SrSc2NbO6 (R32)

SrSc2NbO6 was built from SrSc2HfO6 (R32; itself made from LaAlO3 by substitution) by replacing Hf by Nb.

PBEsol: plane-wave DFT, gave the structure
MACE-MPA-0: machine-learned potential, relaxed for itself

Computing times, on virtual CPUs of a shared Intel Xeon (Granite Rapids) server
Method | k-points | One run
PBEsol | 7×7×7 | 18 s on 1 CPU
r2SCAN | 7×7×7 | 47 s on 1 CPU
MACE-MPA-0 | n/a | under 1 s on 1 CPU
One run is the wall time to compute the 10-atom cell from scratch, at fixed geometry with those k-points, plus any analysis of its bands, orbitals and charges, which differs between methods.

A machine-learned potential finds that this structure, once disturbed, distorts and gains at least 117 meV per atom. The density of states is a broadened average over interpolated bands, and can be 20% or more from the value at the Fermi level itself.

The crystal is trigonal (R32). Its primitive cell in extended XYZ format, in Å:
10
Lattice="2.8148 1.6251 4.5587 -2.8148 1.6251 4.5587 0 -3.2503 4.5587" pbc="T T T"
O 1.849 -0.048 4.559
O -0.966 -1.577 4.559
O -0.883 1.625 4.559
O 1.174 2.034 6.838
O -2.349 0 6.838
O 1.174 -2.034 6.838
Sc 0 0 10.353
Sc 0 0 3.323
Sr 0 0 6.838
Nb 0 0 0

At 0 K, PBEsol finds it unstable, with imaginary vibration at the zone centre (down to 243i cm⁻¹).

Method | Formation energy (eV/atom) | Volume per atom (Å³) | Density of states at E_F (states/eV per atom) | Highest phonon at Γ (cm⁻¹)
PBEsol | −2.956 | 12.51 | 0.58 | 733
MACE-MPA-0 | −3.049 | 13.08 | n/a | 723

It has no band gap in PBEsol, and the states at the Fermi level are mainly Nb d.